Monoclinic Ba5Ga2Bi5 from first principles

The starting structure is a calculated one from the Alexandria database (agm003374318).

r2SCAN: meta-GGA DFT (our DFT code), gave the structure
HSE06: hybrid DFT (our DFT code), at the r2SCAN geometry
PBEsol: plane-wave DFT (our DFT code), relaxed for itself
PET-OMAD-S: machine-learned potential, relaxed for itself

Computing times, on virtual CPUs of a shared AMD EPYC server
Method | k-points | One run
r2SCAN (our DFT code) | 7×7×7 | 2.2 min on 4 CPUs
r2SCAN (VASP) | 7×7×7 | not given
PBEsol (our DFT code) | 7×7×7 | 2 min on 2 CPUs
HSE06 (our DFT code) | 7×7×7 | 98 s on 16 CPUs
HISS (our DFT code) | 7×7×7 | 1.8 min on 16 CPUs
PET-OMAD-S | n/a | under 1 s on 1 CPU
One run is the wall time to compute the 12-atom cell from scratch, at fixed geometry with those k-points, plus any analysis of its bands, orbitals and charges, which differs between methods.

HSE06 tends to make a metal's bands too wide and its moments too large, so a GGA is often nearer to measurement. The density of states is a broadened average over interpolated bands, and can be 20% or more from the value at the Fermi level itself.

{"space_group": "C2/m (No. 12)", "abc_angstrom": [17.777, 4.793, 13.257], "angles": [90, 126.33, 90], "sites": [["Ga", "4i", 0.6528, 0, 0.3024], ["Ba", "2a", 0, 0, 0], ["Ba", "4i", 0.3144, 0, 0.4247], ["Ba", "4i", 0.3709, 0, 0.1866], ["Bi", "2c", 0, 0, 0.5], ["Bi", "4i", 0.0574, 0, 0.3042], ["Bi", "4i", 0.6909, 0, 0.127]]}

Property | r2SCAN | HSE06 | PBEsol | PET-OMAD-S
Formation energy (eV/atom) | −0.881 | n/a | −0.754 | −0.736
Volume per atom (Å³) | 37.92 | n/a | 36.07 | 36.11
Bulk modulus (GPa) | n/a | n/a | 31 | 29
Density of states within 0.4 eV of E_F (states/eV per atom) | 0.38 | 0.33 | 0.42 | n/a
Shear modulus (GPa) | n/a | n/a | 16 | 16
Debye temperature from elasticity (K) | n/a | n/a | 149 | 148
Highest phonon at Γ (cm⁻¹) | n/a | n/a | 169 | 165

It has no band gap in r2SCAN. It has none in HSE06 or HISS either.

At 0 K, PBEsol finds no imaginary vibration at the zone centre.